Relaxed structures: Cu4In3AlO8

One point defect at a time was put into Cu4In3AlO8: Cu vacancy (2-fold site); In vacancy (site 1 of 2); O interstitial. The perfect cell has 32 atoms. Its lattice was held, and the atoms relaxed.

Cu4In3AlO8 (C2/m), relaxed in r2SCAN:
{"group": "C2/m", "cell": {"a": 11.611, "b": 3.181, "c": 11.161, "beta": 98.59}, "sites": [["Al", "2c", 0, 0, 0.5], ["Cu", "4i", 0.2488, 0.5, 0.602], ["Cu", "4i", 0.2497, 0, 0.8693], ["In", "2a", 0, 0, 0], ["In", "4i", 0.0001, 0.5, 0.2614], ["O", "4i", 0.0874, 0.5, 0.5802], ["O", "4i", 0.0884, 0, 0.3705], ["O", "4i", 0.0916, 0, 0.8429], ["O", "4i", 0.0922, 0.5, 0.1042]]}

A neutral Cu vacancy (2-fold site) in Cu4In3AlO8 (C2/m), 32-atom cell, spin-polarized, relaxed in r2SCAN:
31
Lattice="-5.8051 1.5904 -0.0488 0 6.3615 0 1.76 -3.1808 -11.0214" pbc="T T T"
In -3.967 -1.562 -11.043
In 1.71 -0.026 -10.946
O -3.137 -0.004 -9.95
O -3.132 3.188 -9.908
Cu -1.364 3.171 -9.609
O 0.399 0.008 -9.257
O 0.403 3.169 -9.301
In -4.462 0.024 -8.269
In 1.243 1.563 -8.172
O -3.671 4.761 -6.988
O -3.659 1.596 -6.928
Cu -1.845 1.617 -6.587
Cu -1.839 4.74 -6.647
O -0.012 1.596 -6.374
O 0 4.763 -6.412
Al 0.865 -0.017 -5.52
Al 0.875 3.193 -5.534
O -4.056 -0.011 -4.655
O -4.045 3.195 -4.659
Cu -2.222 -0.008 -4.414
Cu -2.216 3.191 -4.433
O -0.385 -0.003 -4.097
O -0.387 3.185 -4.101
In -5.327 3.19 -2.919
In 0.435 4.764 -2.854
O -4.434 1.58 -1.816
O -4.46 4.785 -1.759
Cu -2.65 1.527 -1.555
Cu -2.673 4.842 -1.45
O -0.885 1.574 -1.214
O -0.887 4.794 -1.131

A neutral Cu vacancy (2-fold site) in Cu4In3AlO8 (C2/m), 32-atom cell, spin-polarized, relaxed in PBEsol:
31
Lattice="-5.7885 1.5903 -0.044 0 6.3612 0 1.7641 -3.1806 -11.0319" pbc="T T T"
In -3.938 -1.561 -11.048
In 1.706 -0.026 -10.955
O -3.109 0 -9.955
O -3.11 3.185 -9.913
Cu -1.347 3.165 -9.627
O 0.394 0.008 -9.264
O 0.412 3.168 -9.312
In -4.439 0.026 -8.275
In 1.249 1.562 -8.181
O -3.649 4.761 -6.991
O -3.637 1.595 -6.929
Cu -1.835 1.623 -6.57
Cu -1.831 4.734 -6.628
O -0.009 1.597 -6.376
O 0.002 4.762 -6.415
Al 0.865 -0.017 -5.525
Al 0.876 3.194 -5.539
O -4.041 -0.011 -4.657
O -4.028 3.194 -4.662
Cu -2.215 -0.006 -4.419
Cu -2.207 3.189 -4.439
O -0.389 -0.001 -4.1
O -0.39 3.184 -4.103
In -5.304 3.191 -2.916
In 0.427 4.764 -2.857
O -4.414 1.575 -1.816
O -4.447 4.79 -1.752
Cu -2.634 1.495 -1.575
Cu -2.666 4.875 -1.455
O -0.881 1.57 -1.219
O -0.89 4.799 -1.13

A neutral In vacancy (site 1 of 2) in Cu4In3AlO8 (C2/m), 32-atom cell, spin-polarized, relaxed in r2SCAN:
31
Lattice="-5.8051 1.5904 -0.0488 0 6.3615 0 1.76 -3.1808 -11.0214" pbc="T T T"
In -3.996 -1.577 -11.002
In 1.688 -0.01 -10.966
O -3.015 0.045 -10.177
O -3.056 3.148 -9.932
Cu -1.311 0.327 -9.8
Cu -1.285 2.869 -9.739
O 0.422 3.024 -9.385
O 0.369 0.168 -9.338
In -4.415 3.184 -8.16
O -3.623 1.671 -6.865
O -3.618 4.688 -6.868
Cu -1.862 1.658 -6.538
Cu -1.868 4.706 -6.451
O -0.035 1.596 -6.382
O -0.076 4.769 -6.27
Al 0.84 -0.068 -5.591
Al 0.85 3.248 -5.591
O -4.049 -0.006 -4.636
O -4.055 3.175 -4.592
Cu -2.229 -0.002 -4.432
Cu -2.24 3.17 -4.439
O -0.413 0.011 -4.089
O -0.419 3.165 -4.086
In -5.343 3.181 -2.908
In 0.42 4.768 -2.878
O -4.458 1.562 -1.794
O -4.474 4.798 -1.778
Cu -2.68 1.534 -1.518
Cu -2.703 4.817 -1.4
O -0.917 1.568 -1.187
O -0.907 4.789 -1.165

A neutral In vacancy (site 1 of 2) in Cu4In3AlO8 (C2/m), 32-atom cell, spin-polarized, relaxed in PBEsol:
31
Lattice="-5.7885 1.5903 -0.044 0 6.3612 0 1.7641 -3.1806 -11.0319" pbc="T T T"
In -3.98 -1.58 -11.016
In 1.703 -0.006 -10.992
O -3.007 0.042 -10.157
O -3.041 3.149 -9.932
Cu -1.296 0.294 -9.845
Cu -1.276 2.901 -9.748
O 0.375 0.171 -9.364
O 0.43 3.023 -9.389
In -4.399 3.181 -8.16
O -3.609 1.667 -6.876
O -3.596 4.686 -6.872
Cu -1.852 1.667 -6.547
Cu -1.851 4.7 -6.462
O -0.029 1.599 -6.39
O -0.067 4.771 -6.274
Al 0.845 -0.054 -5.581
Al 0.853 3.236 -5.584
O -4.035 -0.005 -4.641
O -4.048 3.169 -4.603
Cu -2.221 0.004 -4.427
Cu -2.233 3.16 -4.426
O -0.412 0.013 -4.089
O -0.415 3.164 -4.085
In -5.326 3.181 -2.905
In 0.423 4.768 -2.884
O -4.443 1.563 -1.784
O -4.459 4.796 -1.768
Cu -2.672 1.54 -1.505
Cu -2.692 4.813 -1.398
O -0.912 1.568 -1.182
O -0.902 4.79 -1.167

A neutral O interstitial in Cu4In3AlO8 (C2/m), 32-atom cell, spin-polarized, relaxed in r2SCAN:
33
Lattice="-5.8051 1.5904 -0.0488 0 6.3615 0 1.76 -3.1808 -11.0214" pbc="T T T"
O -3.095 3.174 -10.133
O -3.177 0.062 -9.924
Cu -1.383 0.142 -9.615
Cu -1.325 3.081 -9.623
O 0.411 0.107 -9.289
O 0.503 3.134 -9.333
In 1.163 -1.557 -8.176
In -4.195 3.207 -8.184
O -1.917 3.241 -7.795
O -3.71 1.506 -6.945
O -3.772 4.915 -6.936
Cu -1.831 1.612 -6.73
Cu -1.918 4.839 -6.661
O -0.079 -1.504 -6.381
O 0.027 1.591 -6.441
Al 0.81 0.032 -5.545
Al 0.79 3.212 -5.538
O -4.118 0.032 -4.65
O -4.096 3.215 -4.678
Cu -2.28 0.043 -4.464
Cu -2.285 3.206 -4.382
O -0.452 0.046 -4.114
O -0.451 3.205 -4.119
In 0.415 1.624 -2.91
In 0.382 4.806 -2.902
O -4.492 1.625 -1.831
O -4.529 4.803 -1.81
Cu -2.71 1.591 -1.517
Cu -2.745 4.84 -1.48
O -0.931 1.602 -1.185
O -0.958 4.825 -1.196
In -5.78 1.628 -0.083
In -0.087 3.208 -0.039

A neutral O interstitial in Cu4In3AlO8 (C2/m), 32-atom cell, spin-polarized, relaxed in PBEsol:
33
Lattice="-5.7885 1.5903 -0.044 0 6.3612 0 1.7641 -3.1806 -11.0319" pbc="T T T"
O -3.074 3.172 -10.135
O -3.159 0.066 -9.927
Cu -1.373 0.155 -9.627
Cu -1.312 3.071 -9.629
O 0.411 0.11 -9.298
O 0.507 3.132 -9.343
In 1.168 -1.556 -8.187
In -4.178 3.207 -8.188
O -1.904 3.236 -7.799
O -3.688 1.503 -6.947
O -3.746 4.916 -6.94
Cu -1.821 1.615 -6.724
Cu -1.905 4.827 -6.659
O -0.073 -1.51 -6.386
O 0.028 1.592 -6.444
Al 0.814 0.033 -5.548
Al 0.791 3.212 -5.544
O -4.101 0.032 -4.654
O -4.079 3.215 -4.682
Cu -2.27 0.044 -4.478
Cu -2.275 3.206 -4.393
O -0.454 0.046 -4.118
O -0.453 3.206 -4.12
In 0.417 1.625 -2.912
In 0.382 4.806 -2.904
O -4.473 1.625 -1.828
O -4.512 4.805 -1.804
Cu -2.699 1.586 -1.517
Cu -2.737 4.847 -1.471
O -0.928 1.6 -1.189
O -0.957 4.829 -1.196
In -5.759 1.629 -0.076
In -0.092 3.209 -0.039
